Relaxed structures: GaAlN2

In GaAlN2, one Al atom in 8 was replaced by Si or Zn. All runs used one cell of 32 atoms, in which the atoms and the lattice relaxed.

GaAlN2 (I-42d), relaxed in PBE (VASP):
{"group": "I-42d", "cell": {"a": 4.473, "c": 8.952}, "sites": [["Al", "4a", 0, 0, 0], ["Ga", "4b", 0, 0, 0.5], ["N", "8d", 0.2362, 0.25, 0.125]]}

GaAlN2 (I-42d), relaxed in r2SCAN+D4 (VASP):
{"group": "I-42d", "cell": {"a": 4.422, "c": 8.847}, "sites": [["Al", "4a", 0, 0, 0], ["Ga", "4b", 0, 0, 0.5], ["N", "8d", 0.2365, 0.25, 0.125]]}

Si substituting for Al in GaAlN2 (I-42d), 1 in 8, relaxed in PBE (VASP):
{"group": "I-4", "cell": {"a": 6.335, "c": 17.853}, "sites": [["Al", "2a", 0, 0, 0], ["Al", "2c", 0, 0.5, 0.25], ["Al", "2d", 0, 0.5, 0.75], ["Al", "8g", 0.2475, 0.7497, 0.3753], ["Ga", "4e", 0, 0, 0.2485], ["Ga", "4f", 0, 0.5, 0.0016], ["Ga", "8g", 0.2479, 0.2515, 0.3749], ["N", "8g", 0.0072, 0.7441, 0.3121], ["N", "8g", 0.0073, 0.7395, 0.8143], ["N", "8g", 0.0073, 0.2292, 0.5588], ["N", "8g", 0.0073, 0.2432, 0.0624], ["Si", "2b", 0, 0, 0.5]]}

Zn substituting for Al in GaAlN2 (I-42d), 1 in 8, spin-polarized, relaxed in PBE (VASP):
{"group": "I-4", "cell": {"a": 6.322, "c": 18.099}, "sites": [["Al", "2a", 0, 0, 0], ["Al", "2c", 0, 0.5, 0.25], ["Al", "2d", 0, 0.5, 0.75], ["Al", "8g", 0.248, 0.2486, 0.1259], ["Ga", "4e", 0, 0, 0.2516], ["Ga", "4f", 0, 0.5, 0.0007], ["Ga", "8g", 0.2478, 0.2483, 0.8741], ["N", "8g", 0.0059, 0.2562, 0.5668], ["N", "8g", 0.0064, 0.7416, 0.3129], ["N", "8g", 0.0069, 0.2427, 0.0625], ["N", "8g", 0.0073, 0.7461, 0.8108], ["Zn", "2b", 0, 0, 0.5]]}

Zn substituting for Al in GaAlN2 (I-42d), 1 in 8, spin-polarized, relaxed in r2SCAN+D4 (VASP):
{"group": "I-4", "cell": {"a": 6.247, "c": 17.887}, "sites": [["Al", "2a", 0, 0, 0], ["Al", "2c", 0, 0.5, 0.25], ["Al", "2d", 0, 0.5, 0.75], ["Al", "8g", 0.2481, 0.2486, 0.1259], ["Ga", "4e", 0, 0, 0.2516], ["Ga", "4f", 0, 0.5, 0.0009], ["Ga", "8g", 0.2478, 0.2483, 0.8741], ["N", "8g", 0.0057, 0.256, 0.5666], ["N", "8g", 0.0063, 0.7419, 0.3129], ["N", "8g", 0.0068, 0.2428, 0.0626], ["N", "8g", 0.0072, 0.7462, 0.8109], ["Zn", "2b", 0, 0, 0.5]]}
